Crystal record: Ca2Pd3Sb (R-3m)

The starting structure is a calculated one from the Alexandria database (agm005686006).

Method
The geometry is from r2SCAN (our DFT code, 500 eV cutoff) under symmetry constraints. Values from PBEsol (our DFT code) follow a separate relaxation.

Computing times, on virtual CPUs of a shared AMD EPYC server
Method | k-points | One run
r2SCAN (our DFT code) | 8×8×8 | 39 s on 1 CPU
PBEsol (our DFT code) | 8×8×8 | 32 s on 1 CPU
TM (VASP) | 8×8×8 | not given
r2SCAN+D3(BJ) (our DFT code) | 8×8×8 | 32 s on 1 CPU
HSE06 (our DFT code) | 7×7×7 | 41 s on 6 CPUs
HISS+SOC (our DFT code) | 7×7×7 | 2.7 min on 16 CPUs
One run is the wall time to compute the 6-atom cell from scratch, at fixed geometry with those k-points, plus any analysis of its bands, orbitals and charges, which differs between methods.

The plasma energy is the unscreened one, from the bands' slopes on the Fermi surface, which was sampled on a fine grid of its own, and not on the k-mesh. It is not the plasmon's energy, which is shifted by transitions between bands. Among metals that have been measured, Drude fits to optical data mostly come within 10% of such values for simple and noble metals. They are up to about 40% lower for transition metals and their compounds, and lower still for strongly correlated ones. The mean over directions is a root mean square, and can be far from the value in any one direction: here the values in the basal plane and along c differ by a factor of up to 1.5. The resistivity is only the part that phonons cause in a perfect, ordered crystal, by the Boltzmann equation with harmonic phonons and no thermal expansion. In tests, half of 74 compounds measured 1.1 to 2 times r2SCAN's value, or 1.2 to 2.1 times PBEsol's, in part from their defects. A quarter measured more, carbides often several times as much, and a few about a third less than was computed. The mean over directions is the inverse of the mean conductivity, and is near a polycrystal's value.

Properties
Property | r2SCAN | PBEsol
Formation energy (eV/atom) | −0.827 | −0.796
Volume per atom (Å³) | 20.22 | 19.69
Resistivity from phonons at 300 K (mean over directions), in μΩ cm | 16.5 | 14.9
Drude plasma energy (mean over directions), in eV | 4.70 | 4.61

It has no band gap in r2SCAN. It has none in HSE06 or HISS+SOC either.

Stability
At 0 K, r2SCAN finds no imaginary vibration in a supercell of 48 atoms.

Structure
The crystal is trigonal (R-3m). Its primitive cell in JSON:
{"lattice_angstrom": [[2.835, 1.6368, 4.3569], [-2.835, 1.6368, 4.3569], [0.0, -3.2736, 4.3569]], "species": ["Ca", "Ca", "Pd", "Pd", "Pd", "Sb"], "fractional": [[0.3746, 0.3746, 0.3746], [0.6254, 0.6254, 0.6254], [0.0, 0.0, 0.5], [0.5, 0.0, 0.0], [0.0, 0.5, 0.0], [0.0, 0.0, 0.0]]}